CaMg3PAsI2 (Pm)

CaMg3PAsI2 was built from Ca4PAsI2 (P2/m) by replacing 75% of the Ca by Mg in an ordered pattern.

Method
Structure relaxed by PBEsol in our DFT code. Relaxed separately: LDA (VASP).

Computing times, on virtual CPUs of a shared Intel Xeon server
Method | k-points | One run
PBEsol (our DFT code) | 4×6×4 | 77 s on 1 CPU
LDA (VASP) | 4×6×4 | not given
One run is the wall time to compute the 8-atom cell from scratch, at fixed geometry with those k-points, plus any analysis of its bands, orbitals and charges, which differs between methods.

Spin-orbit coupling is left out of the properties listed below, though the crystal holds I. The formation energy's elemental references include the I2 molecule and orthorhombic P.

Structure
The crystal is monoclinic, Pm (No. 6), with a = 7.073 Å, b = 4.103 Å, c = 7.366 Å, β = 108.4°. Its sites are P 1b (0.507, 1/2, 0.011); Ca 1a (0.267, 0, 0.791); Mg 1a (0.710, 0, 0.172), 1b (0.233, 1/2, 0.173), 1b (0.777, 1/2, 0.845); As 1a (0.999, 0, 0.017); I 1b (0.996, 1/2, 0.495), 1a (0.512, 0, 0.497).

Stability
At 0 K, PBEsol finds a vibration that is very soft or unstable. Its PBEsol energy of mixing from Ca4PAsI2 and Mg4PAsI2 in the P2/m structure is −8 meV/atom.

Properties
Property | PBEsol | LDA
Band gap (eV) | 0.74 | 0.64
Formation energy (eV/atom) | −1.006 | −1.089
Volume per atom (Å³) | 25.35 | 24.55
Harmonic-mean electron mass (m_e) | 0.263 | n/a
Harmonic-mean hole mass (m_e) | 0.35 | n/a

In PBEsol the gap is indirect; the valence edge is mainly As p and P p; the conduction edge is mainly Mg s. r2SCAN in our DFT code has no result, as it relaxes the crystal to another structure. The hybrid HSE06 in the program VASP has no result, as its relaxation didn't settle in 14 steps.